Ti3ReRu2 (P-3m1)

This crystal was derived from TiRe (Pm-3m) by replacing 66.7% of the Re by Ru in an ordered pattern.

How was it computed?
PBEsol: plane-wave DFT (VASP), gave the structure
PET-OMAD-S: machine-learned potential, relaxed for itself

Computing times, on virtual CPUs of a shared Intel Xeon server
Method | k-points | One run
PBEsol (VASP) | 9×9×7 | 1.8 min on 1 CPU
PET-OMAD-S | n/a | under 1 s on 1 CPU
One run is the wall time to compute the 6-atom cell from scratch, at fixed geometry with those k-points, plus any analysis of its bands, orbitals and charges, which differs between methods.

The thermal expansion is from quasi-harmonic theory to first order, for the perfect crystal. Against 85 measured crystals, PBEsol's mean coefficient was typically 8% off in insulators and 12% in metals, mostly too low, and one time in ten a quarter off or more. The phonons were computed in supercells, with k-meshes of their own and a smearing of 0.3 eV. The learned potential's expansion is only a rough guide: typically 10% off PBEsol's, and at times a third or more. A metal's electrons add a small part, which the learned potential leaves out. The heat capacity is that of harmonic phonons and any free electrons at the static lattice, with the work of expansion. Against 97 measured crystals, PBEsol's heat capacity was typically 1.5% off, and one time in ten 5% or more.

What does the calculation predict?
Property | PBEsol | PET-OMAD-S
Formation energy (eV/atom) | −0.639 | −0.620
Volume per atom (Å³) | 14.28 | 14.28
Mean linear thermal expansion coefficient at 300 K (10⁻⁶/K) | 6.33 | 7.51
Heat capacity at constant pressure at 300 K (J/(K·mol of atoms)) | 23.3 | 23.2

It has no band gap in PBEsol, and the states at the Fermi level are mainly Ru d, Ti d and Re d.

What is known of its stability?
At 0 K, PBEsol finds no imaginary vibration at the zone centre.

Where are the atoms?
data_Ti3ReRu2
_symmetry_space_group_name_H-M 'P-3m1'
_symmetry_Int_Tables_number 164
_cell_length_a 4.323
_cell_length_b 4.323
_cell_length_c 5.295
_cell_angle_alpha 90
_cell_angle_beta 90
_cell_angle_gamma 120
loop_
_atom_site_label
_atom_site_fract_x
_atom_site_fract_y
_atom_site_fract_z
Ti1 0.3333 0.6667 0.1666
Ti2 0 0 0.5
Re1 0 0 0
Ru1 0.6667 0.3333 0.3354